Relaxed structures: SbNbS4

In SbNbS4, every S atom was replaced by Se or Te. Each began in the structure of SbNbS4, and the atoms and the lattice relaxed within its symmetry.

SbNbS4 (Cmmm), unstable to distortion according to a learned potential, relaxed in LDA:
{"group": "Cmmm", "cell": {"a": 8.516, "b": 8.554, "c": 3.625}, "sites": [["Nb", "2a", 0, 0, 0], ["S", "4g", 0.2174, 0.5, 0], ["S", "4j", 0, 0.19, 0.5], ["Sb", "2c", 0, 0.5, 0.5]]}

SbNbSe4 (Cmmm), unstable to distortion according to a learned potential, relaxed in LDA:
{"group": "Cmmm", "cell": {"a": 9.047, "b": 9.094, "c": 3.733}, "sites": [["Nb", "2a", 0, 0, 0], ["Sb", "2c", 0, 0.5, 0.5], ["Se", "4g", 0.22, 0.5, 0], ["Se", "4j", 0, 0.1909, 0.5]]}

SbNbTe4 (Cmmm), unstable to distortion according to a learned potential, relaxed in LDA:
{"group": "Cmmm", "cell": {"a": 9.858, "b": 9.862, "c": 3.92}, "sites": [["Nb", "2a", 0, 0, 0], ["Sb", "2c", 0, 0.5, 0.5], ["Te", "4h", 0.1943, 0, 0.5], ["Te", "4i", 0, 0.2771, 0]]}

SbNbSe4 (Cmmm), held on the lattice of SbNbS4, relaxed in LDA:
{"group": "Cmmm", "cell": {"a": 8.516, "b": 8.554, "c": 3.624}, "sites": [["Nb", "2a", 0, 0, 0], ["Sb", "2c", 0, 0.5, 0.5], ["Se", "4g", 0.2167, 0.5, 0], ["Se", "4j", 0, 0.198, 0.5]]}
